Relaxed structures: SbK3

In SbK3, every K atom was replaced by Na or Rb. Each began in the structure of SbK3, and the atoms and the lattice relaxed within its symmetry.

SbK3 (Fm-3m), relaxed in PBE (VASP):
{"group": "Fm-3m", "cell": {"a": 8.562}, "sites": [["K", "4b", 0, 0, 0.5], ["K", "8c", 0.25, 0.25, 0.25], ["Sb", "4a", 0, 0, 0]]}

SbK3 (Fm-3m), relaxed in PBE+D3(BJ) (CP2K):
{"group": "Fm-3m", "cell": {"a": 8.354}, "sites": [["K", "4b", 0, 0, 0.5], ["K", "8c", 0.25, 0.25, 0.25], ["Sb", "4a", 0, 0, 0]]}

SbNa3 (Fm-3m), relaxed in r2SCAN (VASP):
{"group": "Fm-3m", "cell": {"a": 7.441}, "sites": [["Na", "4b", 0, 0, 0.5], ["Na", "8c", 0.25, 0.25, 0.25], ["Sb", "4a", 0, 0, 0]]}

SbNa3 (Fm-3m), relaxed in PBE (VASP):
{"group": "Fm-3m", "cell": {"a": 7.528}, "sites": [["Na", "4b", 0, 0, 0.5], ["Na", "8c", 0.25, 0.25, 0.25], ["Sb", "4a", 0, 0, 0]]}

SbNa3 (Fm-3m), relaxed in SCAN (GPAW):
{"group": "Fm-3m", "cell": {"a": 7.443}, "sites": [["Na", "4b", 0, 0, 0.5], ["Na", "8c", 0.25, 0.25, 0.25], ["Sb", "4a", 0, 0, 0]]}

SbRb3 (Fm-3m), unstable to distortion according to a learned potential, relaxed in r2SCAN (VASP):
{"group": "Fm-3m", "cell": {"a": 8.85}, "sites": [["Rb", "4b", 0, 0, 0.5], ["Rb", "8c", 0.25, 0.25, 0.25], ["Sb", "4a", 0, 0, 0]]}

SbRb3 (Fm-3m), unstable to distortion according to a learned potential, relaxed in PBE (VASP):
{"group": "Fm-3m", "cell": {"a": 8.97}, "sites": [["Rb", "4b", 0, 0, 0.5], ["Rb", "8c", 0.25, 0.25, 0.25], ["Sb", "4a", 0, 0, 0]]}

SbRb3 (Fm-3m), unstable to distortion according to a learned potential, relaxed in SCAN (GPAW):
{"group": "Fm-3m", "cell": {"a": 8.807}, "sites": [["Rb", "4b", 0, 0, 0.5], ["Rb", "8c", 0.25, 0.25, 0.25], ["Sb", "4a", 0, 0, 0]]}

SbRb3 (Fm-3m), unstable to distortion according to a learned potential, relaxed in PBE+D3(BJ) (CP2K):
{"group": "Fm-3m", "cell": {"a": 8.789}, "sites": [["Rb", "4b", 0, 0, 0.5], ["Rb", "8c", 0.25, 0.25, 0.25], ["Sb", "4a", 0, 0, 0]]}

SbRb3 (Fm-3m), held on the lattice of SbK3, relaxed in r2SCAN (VASP):
{"group": "Fm-3m", "cell": {"a": 8.459}, "sites": [["Rb", "4b", 0, 0, 0.5], ["Rb", "8c", 0.25, 0.25, 0.25], ["Sb", "4a", 0, 0, 0]]}

SbRb3 (Fm-3m), held on the lattice of SbK3, relaxed in PBE (VASP):
{"group": "Fm-3m", "cell": {"a": 8.562}, "sites": [["Rb", "4b", 0, 0, 0.5], ["Rb", "8c", 0.25, 0.25, 0.25], ["Sb", "4a", 0, 0, 0]]}

SbRb3 (Fm-3m), held on the lattice of SbK3, relaxed in SCAN (GPAW):
{"group": "Fm-3m", "cell": {"a": 8.399}, "sites": [["Rb", "4b", 0, 0, 0.5], ["Rb", "8c", 0.25, 0.25, 0.25], ["Sb", "4a", 0, 0, 0]]}

SbRb3 (Fm-3m), held on the lattice of SbK3, relaxed in PBE+D3(BJ) (CP2K):
{"group": "Fm-3m", "cell": {"a": 8.355}, "sites": [["Rb", "4b", 0, 0, 0.5], ["Rb", "8c", 0.25, 0.25, 0.25], ["Sb", "4a", 0, 0, 0]]}
